Relaxed structures: CaYNO

In CaYNO, every Ca atom was replaced by Sr or Ba. Each began in the structure of CaYNO, and the atoms and the lattice relaxed within its symmetry.

CaYNO (P4/mmm), relaxed in HSE06 (VASP):
{"group": "P4/mmm", "cell": {"a": 3.418, "c": 4.869}, "sites": [["Ca", "1a", 0, 0, 0], ["N", "1b", 0, 0, 0.5], ["O", "1c", 0.5, 0.5, 0], ["Y", "1d", 0.5, 0.5, 0.5]]}

CaYNO (P4/mmm), relaxed in PBEsol (VASP):
{"group": "P4/mmm", "cell": {"a": 3.404, "c": 4.831}, "sites": [["Ca", "1a", 0, 0, 0], ["N", "1b", 0, 0, 0.5], ["O", "1c", 0.5, 0.5, 0], ["Y", "1d", 0.5, 0.5, 0.5]]}

CaYNO (P4/mmm), relaxed in r2SCAN (VASP):
{"group": "P4/mmm", "cell": {"a": 3.427, "c": 4.877}, "sites": [["Ca", "1a", 0, 0, 0], ["N", "1b", 0, 0, 0.5], ["O", "1c", 0.5, 0.5, 0], ["Y", "1d", 0.5, 0.5, 0.5]]}

CaYNO (P4/mmm), relaxed in TPSS (VASP):
{"group": "P4/mmm", "cell": {"a": 3.431, "c": 4.878}, "sites": [["Ca", "1a", 0, 0, 0], ["N", "1b", 0, 0, 0.5], ["O", "1c", 0.5, 0.5, 0], ["Y", "1d", 0.5, 0.5, 0.5]]}

CaYNO (P4/mmm), relaxed in TM (VASP):
{"group": "P4/mmm", "cell": {"a": 3.426, "c": 4.873}, "sites": [["Ca", "1a", 0, 0, 0], ["N", "1b", 0, 0, 0.5], ["O", "1c", 0.5, 0.5, 0], ["Y", "1d", 0.5, 0.5, 0.5]]}

CaYNO (P4/mmm), relaxed in B1WC (VASP):
{"group": "P4/mmm", "cell": {"a": 3.397, "c": 4.825}, "sites": [["Ca", "1a", 0, 0, 0], ["N", "1b", 0, 0, 0.5], ["O", "1c", 0.5, 0.5, 0], ["Y", "1d", 0.5, 0.5, 0.5]]}

CaYNO (P4/mmm), relaxed in BLYP (SIESTA):
{"group": "P4/mmm", "cell": {"a": 3.478, "c": 4.961}, "sites": [["Ca", "1a", 0, 0, 0], ["N", "1b", 0, 0, 0.5], ["O", "1c", 0.5, 0.5, 0], ["Y", "1d", 0.5, 0.5, 0.5]]}

SrYNO (P4/mmm), unstable to distortion according to a learned potential, relaxed in PBEsol (VASP):
{"group": "P4/mmm", "cell": {"a": 3.494, "c": 5.09}, "sites": [["N", "1b", 0, 0, 0.5], ["O", "1c", 0.5, 0.5, 0], ["Sr", "1a", 0, 0, 0], ["Y", "1d", 0.5, 0.5, 0.5]]}

SrYNO (P4/mmm), unstable to distortion according to a learned potential, relaxed in r2SCAN (VASP):
{"group": "P4/mmm", "cell": {"a": 3.517, "c": 5.14}, "sites": [["N", "1b", 0, 0, 0.5], ["O", "1c", 0.5, 0.5, 0], ["Sr", "1a", 0, 0, 0], ["Y", "1d", 0.5, 0.5, 0.5]]}

SrYNO (P4/mmm), unstable to distortion according to a learned potential, relaxed in TPSS (VASP):
{"group": "P4/mmm", "cell": {"a": 3.524, "c": 5.14}, "sites": [["N", "1b", 0, 0, 0.5], ["O", "1c", 0.5, 0.5, 0], ["Sr", "1a", 0, 0, 0], ["Y", "1d", 0.5, 0.5, 0.5]]}

SrYNO (P4/mmm), unstable to distortion according to a learned potential, relaxed in TM (VASP):
{"group": "P4/mmm", "cell": {"a": 3.518, "c": 5.124}, "sites": [["N", "1b", 0, 0, 0.5], ["O", "1c", 0.5, 0.5, 0], ["Sr", "1a", 0, 0, 0], ["Y", "1d", 0.5, 0.5, 0.5]]}

SrYNO (P4/mmm), unstable to distortion according to a learned potential, relaxed in BLYP (SIESTA):
{"group": "P4/mmm", "cell": {"a": 3.571, "c": 5.247}, "sites": [["N", "1b", 0, 0, 0.5], ["O", "1c", 0.5, 0.5, 0], ["Sr", "1a", 0, 0, 0], ["Y", "1d", 0.5, 0.5, 0.5]]}

BaYNO (P4/mmm), unstable to distortion according to a learned potential, relaxed in PBEsol (VASP):
{"group": "P4/mmm", "cell": {"a": 3.607, "c": 5.415}, "sites": [["Ba", "1a", 0, 0, 0], ["N", "1b", 0, 0, 0.5], ["O", "1c", 0.5, 0.5, 0], ["Y", "1d", 0.5, 0.5, 0.5]]}

BaYNO (P4/mmm), unstable to distortion according to a learned potential, relaxed in r2SCAN (VASP):
{"group": "P4/mmm", "cell": {"a": 3.633, "c": 5.485}, "sites": [["Ba", "1a", 0, 0, 0], ["N", "1b", 0, 0, 0.5], ["O", "1c", 0.5, 0.5, 0], ["Y", "1d", 0.5, 0.5, 0.5]]}

BaYNO (P4/mmm), unstable to distortion according to a learned potential, relaxed in TPSS (VASP):
{"group": "P4/mmm", "cell": {"a": 3.638, "c": 5.48}, "sites": [["Ba", "1a", 0, 0, 0], ["N", "1b", 0, 0, 0.5], ["O", "1c", 0.5, 0.5, 0], ["Y", "1d", 0.5, 0.5, 0.5]]}

BaYNO (P4/mmm), unstable to distortion according to a learned potential, relaxed in TM (VASP):
{"group": "P4/mmm", "cell": {"a": 3.634, "c": 5.443}, "sites": [["Ba", "1a", 0, 0, 0], ["N", "1b", 0, 0, 0.5], ["O", "1c", 0.5, 0.5, 0], ["Y", "1d", 0.5, 0.5, 0.5]]}

BaYNO (P4/mmm), unstable to distortion according to a learned potential, relaxed in B1WC (VASP):
{"group": "P4/mmm", "cell": {"a": 3.595, "c": 5.422}, "sites": [["Ba", "1a", 0, 0, 0], ["N", "1b", 0, 0, 0.5], ["O", "1c", 0.5, 0.5, 0], ["Y", "1d", 0.5, 0.5, 0.5]]}

BaYNO (P4/mmm), unstable to distortion according to a learned potential, relaxed in BLYP (SIESTA):
{"group": "P4/mmm", "cell": {"a": 3.702, "c": 5.611}, "sites": [["Ba", "1a", 0, 0, 0], ["N", "1b", 0, 0, 0.5], ["O", "1c", 0.5, 0.5, 0], ["Y", "1d", 0.5, 0.5, 0.5]]}

SrYNO (P4/mmm), held on the lattice of CaYNO, relaxed in HSE06 (VASP):
{"group": "P4/mmm", "cell": {"a": 3.418, "c": 4.869}, "sites": [["N", "1b", 0, 0, 0.5], ["O", "1c", 0.5, 0.5, 0], ["Sr", "1a", 0, 0, 0], ["Y", "1d", 0.5, 0.5, 0.5]]}

SrYNO (P4/mmm), held on the lattice of CaYNO, relaxed in PBEsol (VASP):
{"group": "P4/mmm", "cell": {"a": 3.404, "c": 4.831}, "sites": [["N", "1b", 0, 0, 0.5], ["O", "1c", 0.5, 0.5, 0], ["Sr", "1a", 0, 0, 0], ["Y", "1d", 0.5, 0.5, 0.5]]}

SrYNO (P4/mmm), held on the lattice of CaYNO, relaxed in r2SCAN (VASP):
{"group": "P4/mmm", "cell": {"a": 3.427, "c": 4.877}, "sites": [["N", "1b", 0, 0, 0.5], ["O", "1c", 0.5, 0.5, 0], ["Sr", "1a", 0, 0, 0], ["Y", "1d", 0.5, 0.5, 0.5]]}

SrYNO (P4/mmm), held on the lattice of CaYNO, relaxed in TPSS (VASP):
{"group": "P4/mmm", "cell": {"a": 3.431, "c": 4.878}, "sites": [["N", "1b", 0, 0, 0.5], ["O", "1c", 0.5, 0.5, 0], ["Sr", "1a", 0, 0, 0], ["Y", "1d", 0.5, 0.5, 0.5]]}

SrYNO (P4/mmm), held on the lattice of CaYNO, relaxed in TM (VASP):
{"group": "P4/mmm", "cell": {"a": 3.426, "c": 4.873}, "sites": [["N", "1b", 0, 0, 0.5], ["O", "1c", 0.5, 0.5, 0], ["Sr", "1a", 0, 0, 0], ["Y", "1d", 0.5, 0.5, 0.5]]}

SrYNO (P4/mmm), held on the lattice of CaYNO, relaxed in BLYP (SIESTA):
{"group": "P4/mmm", "cell": {"a": 3.479, "c": 4.96}, "sites": [["N", "1b", 0, 0, 0.5], ["O", "1c", 0.5, 0.5, 0], ["Sr", "1a", 0, 0, 0], ["Y", "1d", 0.5, 0.5, 0.5]]}
